Hexagonal Hf3Ti3CoSeS from first principles

This crystal was derived from Zr3Ti3CoSe2 (P-62m) by replacing 50% of the Se by S in an ordered pattern, then replacing Zr by Hf.

Method
We optimised the atoms and lattice with plane-wave r2SCAN, keeping the symmetry. For comparison we relaxed it with the hybrid HSE06, PBEsol and the hybrid HISS+SOC.

Computing times, on virtual CPUs of a shared AMD EPYC server
Method | k-points | One run
r2SCAN | 5×5×9 | 66 s on 1 CPU
PBEsol | 5×5×9 | 37 s on 1 CPU
r2SCAN+rVV10 | 5×5×9 | 59 s on 1 CPU
HSE06 | 5×5×9 | 97 s on 6 CPUs
HISS+SOC | 5×5×9 | 6.2 min on 16 CPUs
PBEsol+DMFT (w2dynamics) | 12×6×6 | not given
One run is the wall time to compute the 9-atom cell from scratch, at fixed geometry with those k-points, plus any analysis of its bands, orbitals and charges, which differs between methods. DMFT's k-points and times are for primitive cells, which can have fewer atoms, and one run covers its bands and all the iterations of its loop.

The properties listed below are for a state with no moment on Co. The formation energy's elemental references include the S8 molecule. HSE06 tends to make a metal's bands too wide and its moments too large, so a GGA is often nearer to measurement. HISS+SOC tends to make a metal's bands too wide and its moments too large, so a GGA is often nearer to measurement. HISS is a doubly range-separated hybrid on PBE, with exact exchange only at middle range. The density of states is a broadened average over interpolated bands, and can be 20% or more from the value at the Fermi level itself.

Properties
Property | r2SCAN | HSE06 | PBEsol | HISS+SOC
Formation energy (eV/atom) | −0.769 | −0.706 | −0.806 | n/a
Volume per atom (Å³) | 16.32 | 16.24 | 15.91 | 16.11
Bulk modulus (GPa) | 152 | 153 | 156 | n/a
Density of states at E_F (states/eV per atom) | 0.55 | 0.39 | 0.61 | 0.36
Shear modulus (GPa) | 85 | 91 | 85 | n/a
Debye temperature from elasticity (K) | 389 | 402 | 387 | n/a
Highest phonon at Γ (cm⁻¹) | n/a | 306 | 303 | n/a

It has no band gap in r2SCAN, and the states at the Fermi level are mainly Ti d and Hf d. It has none in HSE06 or HISS+SOC either. The machine-learned potential MACE-MPA-0 disagrees on the shear modulus, giving 56 GPa. Dynamical mean-field theory (PBEsol+DMFT in w2dynamics; U = 7.3 eV and J = 0.88 eV on Co d; U = 3.7 eV and J = 0.57 eV on Ti d; a static U of 3 eV on S p and 3 eV on Se p) describes the paramagnet at 600 K. Such results depend on U and J, and some true Mott insulators stay metals. The paramagnet is a Fermi liquid. It has a mass enhancement of 1.1 and no large unscreened d moment.

Stability
At 0 K, PBEsol finds no imaginary vibration at the zone centre.

Structure
The crystal is hexagonal, P-6 (No. 174), with a = 7.032 Å, c = 3.430 Å. Its sites are Ti 3k (0.2450, 0.0034, 1/2); Co 1a (0, 0, 0); S 1f (2/3, 1/3, 1/2); Se 1d (1/3, 2/3, 1/2); Hf 3j (0.5934, 0.0116, 0).